Computed properties of Pb3S2Se (P31m)

This crystal was built from Cd3S2Se (P31m; itself made from CdS by substitution) by replacing Cd by Pb.

Method
Structure relaxed by PBEsol in the program VASP. Also run on that structure: the hybrid HSE06@PBE (GPAW) and r2SCAN (VASP). Relaxed separately: the machine-learned potential PET-OMat-S.

Computing times, on virtual CPUs of a shared server
Method | k-points | One run
PBEsol (VASP) | 4×4×4 | not given
r2SCAN (VASP) | 4×4×4 | not given
HSE06@PBE (GPAW) | 3×3×2 | 3.3 min on 4 CPUs
PET-OMat-S | n/a | under 1 s on 1 CPU
One run is the wall time to compute the 12-atom cell from scratch, at fixed geometry with those k-points, plus any analysis of its bands, orbitals and charges, which differs between methods.

The cell's proportions changed by 36% as it relaxed. The relaxed crystal lies within 0.1 Å of the higher symmetry P-62m. In a test of crystals so near a higher symmetry, about one in twenty had stopped over 1 meV per atom short of its minimum. Spin-orbit coupling is left out of the properties listed below, though the crystal holds Pb. The formation energy's elemental references include the S8 molecule.

Properties
Band gap (eV): PBEsol gives 1.13, HSE06@PBE gives 1.67, r2SCAN gives 1.52
Formation energy (eV/atom): PBEsol gives −0.418, PET-OMat-S gives −0.476
Volume per atom (Å³): PBEsol gives 32.58, PET-OMat-S gives 34.46
Harmonic-mean electron mass (m_e): PBEsol gives 0.267, r2SCAN gives 0.290
Harmonic-mean hole mass (m_e): PBEsol gives 0.24, r2SCAN gives 0.26

In PBEsol the gap is direct; the valence edge is mainly S p, Se p and Pb s; the conduction edge is mainly Pb p and S s.

Stability
At 0 K, PET-OMat-S finds a vibration that is very soft or unstable.

Structure
data_Pb3S2Se
_symmetry_space_group_name_H-M 'P31m'
_symmetry_Int_Tables_number 157
_cell_length_a 8.669
_cell_length_b 8.669
_cell_length_c 6.008
_cell_angle_alpha 90
_cell_angle_beta 90
_cell_angle_gamma 120
loop_
_atom_site_label
_atom_site_fract_x
_atom_site_fract_y
_atom_site_fract_z
S1 0 0.6676 0.9358
S2 0 0 0.4363
Se1 0.3333 0.6667 0.4371
Pb1 0 0.6748 0.442
Pb2 0.3333 0.6667 0.9386
Pb3 0 0 0.941